Relaxed structures: Mo3Fe3Ge2

A uniaxial stress strained Mo3Fe3Ge2 along [100]. Positive strain is tensile. Indices refer to the conventional cell of the ordered crystal (Pmmm). On the tetragonal axes of the simpler crystal in which Fe and Mo aren't told apart, [100] is of the type <001>. The atoms and the rest of the lattice relaxed, so that the only stress is the imposed one.

Mo3Fe3Ge2 (Pmmm), -1.5% uniaxial strain along [100], spin-polarized, relaxed in PBE (VASP):
{"group": "Pmmm", "cell": {"a": 3.289, "b": 4.096, "c": 8.211}, "sites": [["Fe", "1b", 0.5, 0, 0], ["Fe", "1d", 0.5, 0, 0.5], ["Fe", "1e", 0, 0.5, 0], ["Ge", "2q", 0, 0, 0.2524], ["Mo", "1g", 0, 0.5, 0.5], ["Mo", "2t", 0.5, 0.5, 0.2434]]}

Mo3Fe3Ge2 (Pmmm), -3% uniaxial strain along [100], spin-polarized, relaxed in PBE (VASP):
{"group": "Pmmm", "cell": {"a": 3.239, "b": 4.122, "c": 8.265}, "sites": [["Fe", "1b", 0.5, 0, 0], ["Fe", "1d", 0.5, 0, 0.5], ["Fe", "1e", 0, 0.5, 0], ["Ge", "2q", 0, 0, 0.2541], ["Mo", "1g", 0, 0.5, 0.5], ["Mo", "2t", 0.5, 0.5, 0.2433]]}

Mo3Fe3Ge2 (Pmmm), -4.5% uniaxial strain along [100], spin-polarized, relaxed in PBE (VASP):
{"group": "Pmmm", "cell": {"a": 3.189, "b": 4.146, "c": 8.319}, "sites": [["Fe", "1b", 0.5, 0, 0], ["Fe", "1d", 0.5, 0, 0.5], ["Fe", "1e", 0, 0.5, 0], ["Ge", "2q", 0, 0, 0.2557], ["Mo", "1g", 0, 0.5, 0.5], ["Mo", "2t", 0.5, 0.5, 0.2433]]}

Mo3Fe3Ge2 (Pmmm), -4.5% uniaxial strain along [100], other dimensions held, spin-polarized, relaxed in PBE (VASP):
{"group": "Pmmm", "cell": {"a": 3.189, "b": 4.074, "c": 8.153}, "sites": [["Fe", "1b", 0.5, 0, 0], ["Fe", "1d", 0.5, 0, 0.5], ["Fe", "1e", 0, 0.5, 0], ["Ge", "2q", 0, 0, 0.2526], ["Mo", "1g", 0, 0.5, 0.5], ["Mo", "2t", 0.5, 0.5, 0.2425]]}
